Crystal record: Cu3NbS2Te2 (Cmm2)

The starting structure is that of Cu3AsS4 (P-43m), with As replaced by Nb and half of the S replaced by Te in one ordered arrangement.

Structure relaxed by PBEsol in the program GPAW. Relaxed separately: the machine-learned potential PET-OMat-S and PBE (VASP).

Computing times, on virtual CPUs of a shared server
Method | k-points | One run
PBEsol (GPAW) | 7×7×7 | 2 min on 4 CPUs
PBE (VASP) | 7×7×7 | not given
r2SCAN+rVV10 (VASP) | 7×7×7 | not given
PET-OMat-S | n/a | under 1 s on 1 CPU
One run is the wall time to compute the 8-atom cell from scratch, at fixed geometry with those k-points, plus any analysis of its bands, orbitals and charges, which differs between methods.

The density of states is a broadened average over interpolated bands, and can be 20% or more from the value at the Fermi level itself. The orbitals' densities at the program's own Fermi level add up to more than the PBEsol density of states. Two such values in three are over 10% too low, and some by half. The formation energy's elemental references include the S8 molecule.

Orthorhombic, Cmm2 (No. 35), with a = 7.834 Å, b = 7.995 Å, c = 5.533 Å
S 4e (0, 0.261, 0.745)
Cu 4c (1/4, 1/4, 0.549), 2b (0, 1/2, 0.964)
Nb 2a (0, 0, 0.938)
Te 4d (0.248, 0, 0.255)

Method | Formation energy (eV/atom) | Volume per atom (Å³) | Bulk modulus (GPa) | Density of states at E_F (states/eV per atom)
PBEsol | −0.268 | 21.66 | n/a | 0.12
PET-OMat-S | −0.298 | 22.71 | 65 | n/a
PBE | −0.275 | 22.88 | n/a | 0.13

It has no band gap in PBEsol, and the states at the Fermi level are mainly Nb d and Cu d.

At 0 K, PET-OMat-S finds no imaginary vibration in a supercell of 64 atoms.